Relaxed structures: RhP3

In RhP3, one P atom in 24 was replaced by S or Sb. All runs used one cell of 32 atoms, in which the atoms and the lattice relaxed.

RhP3 (Im-3), relaxed in r2SCAN:
{"group": "Im-3", "cell": {"a": 8.027}, "sites": [["P", "24g", 0, 0.1396, 0.3551], ["Rh", "8c", 0.25, 0.25, 0.25]]}

RhP3 (Im-3), relaxed in PBEsol:
{"group": "Im-3", "cell": {"a": 7.979}, "sites": [["P", "24g", 0, 0.1408, 0.3549], ["Rh", "8c", 0.25, 0.25, 0.25]]}

RhP3 (Im-3), relaxed in HSE06:
{"group": "Im-3", "cell": {"a": 7.981}, "sites": [["P", "24g", 0, 0.1398, 0.3556], ["Rh", "8c", 0.25, 0.25, 0.25]]}

S substituting for P in RhP3 (Im-3), 1 in 24, relaxed in r2SCAN:
32
Lattice="0.0054 8.0205 0 8.0408 0.0054 0 0 0 -8.0372" pbc="T T T"
P 0.008 2.865 -6.915
P 2.91 4.014 -6.877
P 5.15 4.03 -6.876
P 0.009 5.177 -6.915
Rh 2.017 2.001 -6.037
Rh 6.052 2.016 -6.011
Rh 2.018 6.014 -6.025
Rh 6.037 6.039 -6.033
P 6.932 0.009 -5.17
P 1.135 8.019 -5.177
P 4.018 1.157 -5.129
P 4.024 6.866 -5.137
P 1.166 2.89 -4.019
P 6.877 2.887 -4.019
P 1.164 5.127 -4.019
P 6.891 5.139 -4.019
P 6.932 0.009 -2.867
P 4.018 1.157 -2.908
P 4.024 6.866 -2.9
P 1.135 8.019 -2.86
Rh 2.017 2.001 -2
Rh 6.052 2.016 -2.026
Rh 2.018 6.014 -2.012
Rh 6.037 6.039 -2.004
P 2.91 4.014 -1.161
P 5.15 4.03 -1.161
P 0.008 2.865 -1.122
P 0.009 5.177 -1.122
P 2.741 1.09 0
S 5.179 1.097 0
P 2.845 6.89 0
P 5.176 6.87 0

S substituting for P in RhP3 (Im-3), 1 in 24, relaxed in PBEsol:
32
Lattice="0.0039 7.9761 0 7.9887 0.0039 0 0 0 -7.9867" pbc="T T T"
P 0.007 2.847 -6.861
P 0.007 5.15 -6.861
P 2.878 3.994 -6.831
P 5.124 4.007 -6.831
Rh 2.007 1.992 -5.999
Rh 6.003 2 -5.982
Rh 2.002 5.982 -5.987
Rh 5.996 6.003 -5.993
P 1.133 0 -5.147
P 6.876 0.008 -5.14
P 3.992 1.153 -5.108
P 3.996 6.826 -5.115
P 1.159 2.863 -3.993
P 6.828 2.857 -3.993
P 1.157 5.108 -3.993
P 6.841 5.117 -3.993
P 3.992 1.153 -2.879
P 3.996 6.826 -2.872
P 1.133 0 -2.84
P 6.876 0.008 -2.847
Rh 2.007 1.992 -1.987
Rh 6.003 2 -2.005
Rh 2.002 5.982 -1.999
Rh 5.996 6.003 -1.993
P 2.878 3.994 -1.155
P 5.124 4.007 -1.156
P 0.007 2.847 -1.126
P 0.007 5.15 -1.126
P 2.756 1.1 0
S 5.14 1.104 0
P 2.831 6.838 0
P 5.141 6.811 0

S substituting for P in RhP3 (Im-3), 1 in 24, relaxed in HSE06:
32
Lattice="0.0058 7.975 0 7.991 0.0058 0 0 0 -7.9919" pbc="T T T"
P 0.009 2.851 -6.874
P 0.009 5.143 -6.873
P 2.888 3.994 -6.842
P 5.12 4.01 -6.842
Rh 2.009 1.991 -6.003
Rh 6.008 2.004 -5.98
Rh 2.004 5.982 -5.991
Rh 5.999 6.005 -5.998
P 1.125 0.001 -5.144
P 6.886 0.011 -5.137
P 3.993 1.148 -5.102
P 3.999 6.832 -5.11
P 1.157 2.871 -3.996
P 6.84 2.866 -3.996
P 1.154 5.101 -3.996
P 6.852 5.111 -3.996
P 6.886 0.011 -2.855
P 3.993 1.148 -2.89
P 3.999 6.832 -2.882
P 1.125 0.001 -2.848
Rh 2.009 1.991 -1.989
Rh 6.008 2.004 -2.012
Rh 2.004 5.982 -2.001
Rh 5.999 6.005 -1.994
P 5.12 4.01 -1.15
P 0.009 2.851 -1.118
P 2.888 3.994 -1.149
P 0.009 5.143 -1.118
P 2.766 1.091 0
S 5.115 1.087 0
P 2.837 6.843 0
P 5.136 6.822 0

Sb substituting for P in RhP3 (Im-3), 1 in 24, relaxed in r2SCAN:
32
Lattice="0.0198 8.0742 0 8.0446 0.0198 0 0 0 -8.1356" pbc="T T T"
P 0.007 2.887 -6.994
P 2.908 4.036 -6.962
P 0.017 5.217 -7.005
P 5.164 4.044 -6.936
Rh 1.996 2.027 -6.094
Rh 2.027 6.061 -6.101
Rh 6.05 6.051 -6.091
Rh 6.083 2.085 -6.005
P 1.127 0.005 -5.235
P 6.925 0.021 -5.232
P 4.032 1.194 -5.189
P 4.044 6.919 -5.195
P 1.209 2.94 -4.068
P 6.943 2.988 -4.068
P 1.207 5.186 -4.068
P 6.923 5.218 -4.068
P 1.127 0.005 -2.901
P 6.925 0.021 -2.904
P 4.032 1.194 -2.946
P 4.044 6.919 -2.941
Rh 6.083 2.085 -2.13
Rh 1.996 2.027 -2.041
Rh 2.027 6.061 -2.034
Rh 6.05 6.051 -2.045
P 2.908 4.036 -1.174
P 5.164 4.044 -1.2
P 0.007 2.887 -1.142
P 0.017 5.217 -1.13
P 2.673 1.097 0
Sb 5.207 1.12 0
P 5.155 6.754 0
P 2.822 6.918 0

Sb substituting for P in RhP3 (Im-3), 1 in 24, relaxed in PBEsol:
32
Lattice="0.0193 8.0214 0 7.9926 0.0193 0 0 0 -8.0941" pbc="T T T"
P 0.019 5.186 -6.96
P 7.999 2.887 -6.95
P 2.879 4.009 -6.926
P 5.141 4.018 -6.902
Rh 1.984 2.014 -6.063
Rh 2.016 6.022 -6.07
Rh 6.013 6.014 -6.058
Rh 6.044 2.072 -5.972
P 1.13 0.005 -5.209
P 6.869 0.019 -5.206
P 4.006 1.191 -5.171
P 4.019 6.874 -5.178
P 1.207 2.911 -4.047
P 6.899 2.962 -4.047
P 1.203 5.164 -4.047
P 6.878 5.198 -4.047
P 1.13 0.005 -2.886
P 6.869 0.019 -2.888
P 4.006 1.191 -2.923
P 4.019 6.874 -2.916
Rh 6.044 2.072 -2.122
Rh 1.984 2.014 -2.032
Rh 2.016 6.022 -2.024
Rh 6.013 6.014 -2.036
P 2.879 4.009 -1.168
P 5.141 4.018 -1.192
P 7.999 2.887 -1.144
P 0.019 5.186 -1.134
P 2.643 1.097 0
Sb 5.167 1.11 0
P 5.119 6.686 0
P 2.8 6.86 0

Sb substituting for P in RhP3 (Im-3), 1 in 24, relaxed in HSE06:
32
Lattice="0.0195 8.0275 0 7.9969 0.0195 0 0 0 -8.0903" pbc="T T T"
P 8.003 2.893 -6.954
P 0.017 5.182 -6.965
P 2.888 4.013 -6.928
P 5.136 4.022 -6.905
Rh 1.985 2.015 -6.06
Rh 2.015 6.026 -6.067
Rh 6.014 6.017 -6.057
Rh 6.047 2.072 -5.973
P 1.122 0.005 -5.202
P 6.881 0.02 -5.199
P 4.008 1.183 -5.162
P 4.02 6.884 -5.168
P 1.199 2.921 -4.045
P 6.906 2.971 -4.045
P 1.196 5.159 -4.045
P 6.887 5.191 -4.045
P 1.122 0.005 -2.889
P 6.881 0.02 -2.892
P 4.008 1.183 -2.928
P 4.02 6.884 -2.922
Rh 6.047 2.072 -2.117
Rh 1.985 2.015 -2.03
Rh 2.015 6.026 -2.023
Rh 6.014 6.017 -2.033
P 2.888 4.013 -1.162
P 5.136 4.022 -1.185
P 8.003 2.893 -1.136
P 0.017 5.182 -1.126
P 2.661 1.093 0
Sb 5.176 1.114 0
P 5.119 6.712 0
P 2.809 6.876 0
